Relaxed structures: BaSrHf2O6

In BaSrHf2O6 at 5 GPa, every Sr atom was replaced by Ca, Sn or Pb. Each began in the structure of BaSrHf2O6, and the atoms and the lattice relaxed at 5 GPa within its symmetry.

BaCaHf2O6 (P4/mmm), at 5 GPa, relaxed in PBE:
{"group": "P4/mmm", "cell": {"a": 4.119, "c": 8.234}, "sites": [["Ba", "1b", 0, 0, 0.5], ["Ca", "1a", 0, 0, 0], ["Hf", "2h", 0.5, 0.5, 0.2449], ["O", "1c", 0.5, 0.5, 0], ["O", "1d", 0.5, 0.5, 0.5], ["O", "4i", 0, 0.5, 0.2396]]}

BaSnHf2O6 (P4/mmm), at 5 GPa, relaxed in PBE:
{"group": "P4/mmm", "cell": {"a": 4.14, "c": 8.274}, "sites": [["Ba", "1b", 0, 0, 0.5], ["Hf", "2h", 0.5, 0.5, 0.247], ["O", "1c", 0.5, 0.5, 0], ["O", "1d", 0.5, 0.5, 0.5], ["O", "4i", 0, 0.5, 0.2482], ["Sn", "1a", 0, 0, 0]]}

BaPbHf2O6 (P4/mmm), at 5 GPa, relaxed in PBE:
{"group": "P4/mmm", "cell": {"a": 4.146, "c": 8.287}, "sites": [["Ba", "1b", 0, 0, 0.5], ["Hf", "2h", 0.5, 0.5, 0.2478], ["O", "1c", 0.5, 0.5, 0], ["O", "1d", 0.5, 0.5, 0.5], ["O", "4i", 0, 0.5, 0.2492], ["Pb", "1a", 0, 0, 0]]}
